Relaxed structures: Sn2HfRuO6

Hydrostatic pressure was applied to Sn2HfRuO6. The atoms and the lattice relaxed at each pressure.

Sn2HfRuO6 (P4/mmm), at 4 GPa, spin-polarized, relaxed in PBEsol (VASP):
{"group": "P4/mmm", "cell": {"a": 3.971, "c": 7.971}, "sites": [["Hf", "1d", 0.5, 0.5, 0.5], ["O", "2e", 0, 0.5, 0.5], ["O", "2f", 0, 0.5, 0], ["O", "2h", 0.5, 0.5, 0.2439], ["Ru", "1c", 0.5, 0.5, 0], ["Sn", "2g", 0, 0, 0.2426]]}

Sn2HfRuO6 (P4/mmm), at 8 GPa, spin-polarized, relaxed in PBEsol (VASP):
{"group": "P4/mmm", "cell": {"a": 3.946, "c": 7.922}, "sites": [["Hf", "1d", 0.5, 0.5, 0.5], ["O", "2e", 0, 0.5, 0.5], ["O", "2f", 0, 0.5, 0], ["O", "2h", 0.5, 0.5, 0.244], ["Ru", "1c", 0.5, 0.5, 0], ["Sn", "2g", 0, 0, 0.2431]]}

Sn2HfRuO6 (P4/mmm), at 16 GPa, spin-polarized, relaxed in PBEsol (VASP):
{"group": "P4/mmm", "cell": {"a": 3.902, "c": 7.835}, "sites": [["Hf", "1d", 0.5, 0.5, 0.5], ["O", "2e", 0, 0.5, 0.5], ["O", "2f", 0, 0.5, 0], ["O", "2h", 0.5, 0.5, 0.2441], ["Ru", "1c", 0.5, 0.5, 0], ["Sn", "2g", 0, 0, 0.2438]]}
